Relaxed structures: Pb2ZrTiO6

The amount of N in Pb2ZrTiO6 was varied, by putting it in place of one O atom (site 1 of 3) in cells of 20 and 10 atoms. In each cell the atoms and the lattice relaxed.

N substituting for O (site 1 of 3) in Pb2ZrTiO6 (I4mm), 8.33% N, spin-polarized, relaxed in PBEsol (VASP) (doubtful: the cells may differ in a second way, such as a distortion that only some of them made, so their differences needn't come from the stated change):
20
Lattice="0.0436 5.7306 -0.0162 5.7306 0.0436 -0.0162 0.029 0.029 -8.1826" pbc="T T T"
O 2.864 2.864 -8.164
O 0.177 0.177 -8.033
Pb 5.763 2.758 -7.758
Pb 2.758 5.763 -7.758
O 4.432 1.496 -6.159
O 1.496 4.432 -6.159
O 4.416 4.416 -6.212
O 1.458 1.458 -6.093
Zr 2.91 2.91 -5.91
Ti 5.746 5.746 -5.934
O 0.027 0.027 -4.07
O 2.949 2.949 -3.939
Pb 5.7 2.805 -3.631
Pb 2.805 5.7 -3.631
N 1.515 1.515 -2.162
O 4.308 4.308 -2.055
O 4.336 1.567 -2.047
O 1.567 4.336 -2.047
Zr 5.736 5.736 -1.852
Ti 2.891 2.891 -1.82

N substituting for O (site 1 of 3) in Pb2ZrTiO6 (I4mm), 8.33% N, spin-polarized, relaxed in PBE+U (SIESTA) (doubtful: the cells may differ in a second way, such as a distortion that only some of them made, so their differences needn't come from the stated change):
20
Lattice="0.0273 5.8384 -0.0037 5.8384 0.0273 -0.0037 0.0115 0.0115 -8.2384" pbc="T T T"
O 2.852 2.852 -8.194
O 0.135 0.135 -8.081
Pb 2.837 0.036 -7.831
Pb 0.036 2.837 -7.831
O 4.453 1.474 -6.164
O 1.474 4.453 -6.164
O 4.452 4.452 -6.236
O 1.453 1.453 -6.073
Zr 2.944 2.944 -5.967
Ti 5.855 5.855 -5.983
O 5.854 5.854 -4.083
O 2.979 2.979 -3.953
Pb 5.824 2.888 -3.683
Pb 2.888 5.824 -3.683
N 1.524 1.524 -2.141
O 4.392 1.549 -2.02
O 1.549 4.392 -2.02
O 4.376 4.376 -1.984
Ti 2.942 2.942 -1.86
Zr 5.835 5.835 -1.856

N substituting for O (site 1 of 3) in Pb2ZrTiO6 (I4mm), 16.7% N, spin-polarized, relaxed in PBEsol (VASP) (doubtful: the cells may differ in a second way, such as a distortion that only some of them made, so their differences needn't come from the stated change):
10
Lattice="0.191 5.8153 -0.0265 5.8153 0.191 -0.0265 3.0216 3.0216 -4.0352" pbc="T T T"
O 6.159 6.159 -4.003
O 3.097 3.097 -3.847
Pb 5.697 2.938 -3.699
Pb 2.938 5.697 -3.699
O 4.534 4.534 -2.076
O 4.483 1.762 -1.973
O 1.762 4.483 -1.973
N 1.588 1.588 -1.906
Zr 5.948 5.948 -1.87
Ti 2.958 2.958 -1.835

N substituting for O (site 1 of 3) in Pb2ZrTiO6 (I4mm), 16.7% N, spin-polarized, relaxed in rSCAN (VASP) (doubtful: the cells may differ in a second way, such as a distortion that only some of them made, so their differences needn't come from the stated change):
10
Lattice="0.1516 5.8268 -0.0453 5.8268 0.1516 -0.0453 3.02 3.02 -4.0884" pbc="T T T"
O 6.083 6.083 -4.098
O 3.123 3.123 -3.918
Pb 5.717 2.917 -3.66
Pb 2.917 5.717 -3.66
N 1.592 1.592 -2.068
O 4.509 4.509 -2.097
O 4.49 1.731 -2.04
O 1.731 4.49 -2.04
Ti 2.974 2.974 -1.863
Zr 5.928 5.928 -1.907

N substituting for O (site 1 of 3) in Pb2ZrTiO6 (I4mm), 16.7% N, spin-polarized, relaxed in PBE+U (SIESTA) (doubtful: the cells may differ in a second way, such as a distortion that only some of them made, so their differences needn't come from the stated change):
10
Lattice="0.0951 5.8678 -0.0123 5.8678 0.0951 -0.0123 2.9901 2.9901 -4.0826" pbc="T T T"
O 6.168 6.168 -4.018
O 2.858 2.858 -3.895
Pb 5.837 2.945 -3.8
Pb 2.945 5.837 -3.8
O 4.464 4.464 -2.189
O 4.446 1.633 -1.973
O 1.633 4.446 -1.973
Ti 2.987 2.987 -1.87
Zr 5.925 5.925 -1.873
N 1.553 1.553 -1.712
